Relaxed structures: Y2O3

Films of Y2O3 with (001) faces were cut to different thicknesses. Each has the bulk's composition, and bare surfaces. The in-plane lattice was held at the bulk's, and all atoms relaxed.

The (001) surface of Y2O3 (P-421c), 5.9 Å film, relaxed in PBEsol (VASP):
20
Lattice="7.7296 0 0 0 7.7296 0 0 0 17.8899" pbc="T T F"
O 4.37 2.636 6.589
O 3.36 5.094 6.589
Y 2.218 3.413 6.678
Y 5.512 4.316 6.678
O 0 3.865 7.308
O 3.865 0 7.404
Y 4.301 1.586 8.524
Y 3.429 6.143 8.524
O 2.433 2.743 8.621
O 5.297 4.987 8.621
O 6.298 1.122 9.268
O 1.432 6.607 9.268
Y 0.436 2.279 9.366
Y 7.293 5.451 9.366
O 0 3.865 10.486
O 3.865 0 10.582
Y 6.083 0.451 11.212
Y 1.647 7.278 11.212
O 0.505 1.229 11.301
O 7.225 6.501 11.301

The (001) surface of Y2O3 (P-421c), 8.8 Å film, relaxed in PBEsol (VASP):
30
Lattice="7.7296 0 0 0 7.7296 0 0 0 20.8257" pbc="T T F"
O 4.421 2.674 6.611
O 3.309 5.056 6.611
Y 2.217 3.351 6.728
Y 5.513 4.378 6.728
O 3.865 0 7.291
O 0 3.865 7.434
Y 4.371 1.535 8.484
Y 3.359 6.194 8.484
O 2.416 2.611 8.645
O 5.314 5.119 8.645
O 6.309 1.071 9.445
Y 0.411 2.159 9.429
Y 7.318 5.571 9.429
O 1.421 6.658 9.445
O 3.865 0 10.194
O 0 3.865 10.632
Y 5.571 0.411 11.397
O 1.071 1.421 11.381
O 6.658 6.309 11.381
Y 2.159 7.318 11.397
O 5.119 2.416 12.181
O 2.611 5.314 12.181
Y 1.535 3.359 12.341
Y 6.194 4.371 12.341
O 3.865 0 13.392
O 0 3.865 13.535
Y 4.378 2.217 14.097
Y 3.351 5.513 14.097
O 2.674 3.309 14.215
O 5.056 4.421 14.215

The (001) surface of Y2O3 (P-421c), 11.7 Å film, relaxed in PBEsol (VASP):
40
Lattice="7.7296 0 0 0 7.7296 0 0 0 23.7616" pbc="T T F"
O 4.421 2.677 6.596
O 3.309 5.052 6.596
Y 2.222 3.348 6.738
Y 5.508 4.382 6.738
O 3.865 0 7.261
O 0 3.865 7.5
Y 4.387 1.528 8.466
Y 3.342 6.202 8.466
O 2.444 2.63 8.659
O 5.286 5.1 8.659
O 6.32 1.142 9.478
Y 0.441 2.193 9.477
Y 7.288 5.536 9.477
O 1.41 6.587 9.478
O 3.865 0 10.131
O 0 3.865 10.742
Y 5.537 0.425 11.405
O 1.206 1.483 11.391
O 6.523 6.247 11.391
Y 2.193 7.305 11.405
O 5.071 2.382 12.371
Y 1.672 3.44 12.357
Y 6.058 4.29 12.357
O 2.658 5.348 12.371
O 3.865 0 13.02
O 0 3.865 13.63
Y 4.306 1.671 14.284
O 2.455 2.723 14.284
O 5.275 5.007 14.284
Y 3.423 6.058 14.284
O 6.309 1.235 15.103
O 1.421 6.495 15.103
Y 0.522 2.337 15.296
Y 7.207 5.392 15.296
O 3.865 0 16.261
O 0 3.865 16.501
Y 6.086 0.517 17.024
Y 1.643 7.213 17.024
O 0.556 1.188 17.166
O 7.174 6.542 17.166
